Computed properties of TiSiS4 (P-4m2)

This crystal was derived from GeSiS4 (P-4m2; itself made from GeS2 by substitution) by replacing Ge by Ti.

How was it computed?
PBE+D3(BJ): plane-wave DFT (our DFT code), gave the structure
G0W0@PBE: many-body GW (VASP), at the PBE+D3(BJ) geometry
SevenNet-l3i5+D3(BJ): machine-learned potential, relaxed for itself

Computing times, on virtual CPUs of a shared Intel Xeon (Granite Rapids) server
Method | k-points | One run
PBE+D3(BJ) (our DFT code) | 8×8×3 | 22 s on 1 CPU
r2SCAN+rVV10 (our DFT code) | 8×8×3 | 36 s on 1 CPU
HSEsol (VASP) | 5×5×2 | not given
G0W0@PBE (VASP) | 4×4×1 | not given
SevenNet-l3i5+D3(BJ) | n/a | under 1 s on 1 CPU
One run is the wall time to compute the 6-atom cell from scratch, at fixed geometry with those k-points, plus any analysis of its bands, orbitals and charges, which differs between methods.

A machine-learned potential finds that this structure, once disturbed, distorts and gains at least 132 meV per atom. The G0W0@PBE k-mesh misses a band edge, which was reached by a step of 0.20 eV along the PBE+D3(BJ) bands. The formation energy's elemental references include the S8 molecule.

Where are the atoms?
The crystal is tetragonal (P-4m2). Its primitive cell in POSCAR format:
TiSiS4
1.0
3.4334 0 0
0 3.4334 0
0 0 10.9442
Si S Ti
1 4 1
Direct
0 0 0.5
0 0.5 0.8658
0 0.5 0.3784
0.5 0 0.6216
0.5 0 0.1342
0.5 0.5 0

Ti has 4 S at 2.26 Å; Si has 4 S at 2.17 Å.

What is known of its stability?
At 0 K, PBE+D3(BJ) finds no imaginary vibration at the zone centre.

What does the calculation predict?
Property | PBE+D3(BJ) | G0W0@PBE | SevenNet-l3i5+D3(BJ)
Band gap (eV) | 0.71 | 2.14 | n/a
Formation energy (eV/atom) | −0.888 | n/a | −0.881
Volume per atom (Å³) | 21.50 | n/a | 21.91
Bulk modulus (GPa) | 30 | n/a | 27
Harmonic-mean hole mass (m_e) | 1.05 | n/a | n/a

In PBE+D3(BJ) the gap is indirect; the valence edge is mainly S p; the conduction edge is mainly Ti d.